Relaxed structures: MgCdZnSe3

In MgCdZnSe3, one Zn atom in 5 was replaced by Al, Fe or Ga. All runs used one cell of 30 atoms, in which the atoms and the lattice relaxed.

Al substituting for Zn in MgCdZnSe3 (Imm2), 1 in 5, relaxed in r2SCAN:
30
Lattice="4.1851 8.386 0 -8.3688 4.1923 0 2.0918 -6.2891 8.975" pbc="T T T"
Cd -0.026 0.007 0.033
Cd -4.154 4.226 0.025
Cd -0.03 4.159 0.025
Cd -4.158 8.378 0.033
Cd 0.001 8.386 0.065
Se 2.089 4.143 1.702
Se -6.273 4.243 1.702
Se -2.092 4.193 1.685
Se -2.098 8.414 1.69
Se 2.099 8.357 1.69
Zn -2.114 2.081 2.981
Al 2.092 2.097 3.022
Zn -2.07 6.304 2.981
Zn -6.267 2.092 3.07
Zn 2.083 6.294 3.07
Se 0 -2.096 4.402
Se -4.164 2.102 4.395
Se 0.056 2.095 4.371
Se -4.24 6.29 4.371
Se -0.02 6.283 4.395
Mg -4.185 0 5.883
Mg 0.03 -0.021 5.917
Mg -4.192 4.172 5.915
Mg 0.008 4.213 5.915
Mg 4.155 4.214 5.917
Se 2.086 -4.21 7.36
Se -2.086 0.018 7.36
Se 2.105 -0.005 7.413
Se -2.092 4.193 7.386
Se 2.079 4.198 7.413

Al substituting for Zn in MgCdZnSe3 (Imm2), 1 in 5, relaxed in PBEsol:
30
Lattice="4.1658 8.3362 0 -8.3322 4.1684 0 2.0832 -6.2523 8.9225" pbc="T T T"
Cd -0.027 0.008 0.039
Cd -0.031 4.136 0.03
Cd -4.135 4.201 0.03
Cd -4.139 8.328 0.039
Cd 0 8.336 0.072
Se 2.079 4.137 1.674
Se -6.245 4.2 1.674
Se -2.083 4.168 1.669
Se 2.088 8.311 1.673
Se -2.088 8.361 1.673
Zn -6.239 2.078 3.046
Zn -2.104 2.071 2.961
Al 2.083 2.084 2.991
Zn -2.062 6.266 2.961
Zn 2.073 6.259 3.046
Se 0.04 2.083 4.333
Se -4.206 6.254 4.333
Se 0 -2.084 4.359
Se -4.146 2.091 4.355
Se -0.02 6.245 4.355
Mg -4.166 0 5.853
Mg 0.03 -0.021 5.886
Mg -4.173 4.149 5.886
Mg 0.007 4.188 5.886
Mg 4.136 4.189 5.886
Se 2.077 -4.184 7.338
Se -2.077 0.016 7.338
Se 2.096 -0.003 7.391
Se -2.083 4.168 7.366
Se 2.07 4.171 7.391

Fe substituting for Zn in MgCdZnSe3 (Imm2), 1 in 5, spin-polarized, relaxed in r2SCAN:
30
Lattice="4.1919 8.3613 0 -8.3621 4.1698 0 2.0851 -6.2656 8.8881" pbc="T T T"
Cd 0.009 8.357 0.048
Cd 0.005 -0.005 0.052
Cd -4.187 4.171 0.056
Cd 0.012 4.182 0.056
Cd -4.179 8.358 0.052
Se -6.277 4.156 1.681
Se -2.087 4.176 1.657
Se 2.102 4.196 1.681
Se -2.082 8.347 1.657
Se 2.099 8.367 1.657
Zn -6.277 2.065 3.001
Zn -2.107 2.09 2.998
Fe 2.094 2.091 3.001
Zn -2.068 6.263 2.998
Zn 2.102 6.288 3.001
Se -4.189 2.083 4.347
Se -0.014 2.08 4.328
Se -4.16 6.273 4.328
Se 0.014 6.269 4.347
Se -0.002 -2.089 4.351
Mg -4.183 -0.004 5.845
Mg -0.004 0 5.846
Mg -4.18 4.181 5.832
Mg 0.005 4.172 5.832
Mg 4.191 4.183 5.846
Se 2.091 -4.175 7.328
Se -2.095 -0.003 7.328
Se 2.095 0.003 7.317
Se -2.087 4.176 7.313
Se 2.093 4.18 7.317

Fe substituting for Zn in MgCdZnSe3 (Imm2), 1 in 5, spin-polarized, relaxed in PBEsol:
30
Lattice="4.154 8.2976 0 -8.3073 4.1484 0 2.0767 -6.223 8.8435" pbc="T T T"
Cd 0.011 0 0.063
Cd 0.008 4.145 0.059
Cd -4.161 4.152 0.059
Cd -4.165 8.297 0.063
Cd 0 8.297 0.057
Se -2.077 4.149 1.644
Se -2.079 8.297 1.647
Se 2.08 8.298 1.647
Se 2.075 4.128 1.682
Se -6.228 4.169 1.682
Zn -6.232 2.073 2.974
Zn -2.082 2.075 2.977
Fe 2.077 2.074 2.982
Zn -2.072 6.223 2.977
Zn 2.078 6.224 2.974
Se 0 -2.074 4.311
Se -4.155 2.076 4.31
Se 0.012 2.071 4.277
Se -4.166 6.226 4.277
Se 0.002 6.221 4.31
Mg -4.154 0 5.814
Mg 0.004 0.005 5.812
Mg 0.001 4.139 5.808
Mg 4.149 4.144 5.812
Mg -4.155 4.158 5.808
Se 2.076 -4.152 7.302
Se -2.076 0.003 7.302
Se 2.081 -0.001 7.304
Se -2.077 4.149 7.303
Se 2.073 4.15 7.304

Ga substituting for Zn in MgCdZnSe3 (Imm2), 1 in 5, relaxed in r2SCAN:
30
Lattice="4.1995 8.3975 0 -8.4015 4.2 0 2.101 -6.2987 8.927" pbc="T T T"
Cd -0.023 -0.006 0.035
Cd -4.19 4.174 0.034
Cd -0.012 4.225 0.034
Cd -4.179 8.405 0.035
Cd -0.001 8.398 0.053
Se -6.307 4.118 1.637
Se 2.105 4.281 1.637
Se -2.101 4.199 1.664
Se -2.098 8.36 1.668
Se 2.096 8.436 1.668
Zn -6.318 2.043 3.014
Zn -2.158 2.118 3.012
Ga 2.1 2.099 3.005
Zn -2.044 6.28 3.012
Zn 2.117 6.355 3.014
Se 0 -2.1 4.372
Se -4.237 2.095 4.371
Se -0.082 2.104 4.398
Se -4.12 6.295 4.398
Se 0.035 6.303 4.371
Mg -4.201 0 5.872
Mg -0.024 -0.01 5.883
Mg -4.2 4.181 5.879
Mg -0.001 4.218 5.879
Mg 4.224 4.209 5.883
Se 2.088 0.019 7.337
Se -2.101 4.199 7.346
Se 2.112 4.179 7.337
Se 2.114 -4.188 7.369
Se -2.114 -0.011 7.369

Ga substituting for Zn in MgCdZnSe3 (Imm2), 1 in 5, relaxed in PBEsol:
30
Lattice="4.1755 8.3485 0 -8.3542 4.1758 0 2.0893 -6.2622 8.8859" pbc="T T T"
Cd -0.023 -0.003 0.04
Cd -4.165 4.156 0.038
Cd -0.013 4.194 0.038
Cd -4.155 8.352 0.04
Cd -0.001 8.349 0.061
Se -6.27 4.106 1.629
Se 2.092 4.244 1.629
Se -2.089 4.175 1.651
Se -2.088 8.317 1.656
Se 2.085 8.382 1.656
Zn -6.282 2.036 2.996
Zn -2.141 2.105 2.986
Ga 2.088 2.087 2.982
Zn -2.037 6.245 2.986
Zn 2.103 6.314 2.996
Se 0 -2.087 4.339
Se -4.209 2.085 4.335
Se 0.031 6.264 4.335
Se -0.068 2.092 4.358
Se -4.11 6.258 4.358
Mg -4.177 0.001 5.843
Mg -0.02 -0.011 5.86
Mg -4.177 4.155 5.858
Mg -0.001 4.195 5.858
Mg 4.196 4.185 5.86
Se 2.102 -4.166 7.349
Se -2.102 -0.009 7.349
Se 2.078 0.018 7.327
Se -2.089 4.175 7.334
Se 2.098 4.156 7.327
